Crystal record: PtCoSi (Pm)

PtCoSi was built from PtPdSi (Pm; itself made from Pd2Si by substitution) by replacing Pd by Co.

We optimised the atoms and lattice with plane-wave PBEsol in VASP, keeping the symmetry. We then ran r2SCAN (VASP) on the result. For comparison we relaxed it with the machine-learned potential MACE-MPA-0.

Computing times, on virtual CPUs of a shared server
Method | k-points | One run
PBEsol (VASP) | 6×10×6 | 4.8 min on 4 CPUs
r2SCAN (VASP) | 6×10×6 | 7 min on 16 CPUs
MACE-MPA-0 | n/a | under 1 s on 1 CPU
One run is the wall time to compute the 9-atom cell from scratch, at fixed geometry with those k-points, plus any analysis of its bands, orbitals and charges, which differs between methods.

The density of states is a broadened average over interpolated bands, and can be 20% or more from the value at the Fermi level itself. Bulk PtCoSi was computed with parallel spins. At its relaxed geometry under PBEsol, one antiparallel start ends within 15 meV per magnetic atom, so the true order is left open.

The crystal is monoclinic (Pm). Its primitive cell in extended XYZ format, in Å:
9
Lattice="0 2.8281 5.2001 -3.5877 0 0 0 -6.0209 0.1604" pbc="T T T"
Si 0 -0.088 3.649
Si 0 -3.145 1.87
Si -1.794 2.776 5.152
Co 0 -1.656 5.315
Co 0 -3.902 4.037
Co -1.794 0.383 5.05
Pt 0 -0.894 1.376
Pt -1.794 -1.866 3.363
Pt -1.794 -4.743 2.19

Formation energy (eV/atom): PBEsol gives −0.534, MACE-MPA-0 gives −0.485
Spin moment per atom (μB): PBEsol gives 0.22, r2SCAN gives 0.32
Volume per atom (Å³): PBEsol gives 12.66, MACE-MPA-0 gives 12.99
Bulk modulus (GPa): MACE-MPA-0 gives 202
Density of states at E_F (states/eV per atom): PBEsol gives 0.75, r2SCAN gives 0.43

It has no band gap in PBEsol, and the states at the Fermi level are mainly Co d.

At 0 K, MACE-MPA-0 finds a vibration that is very soft or unstable.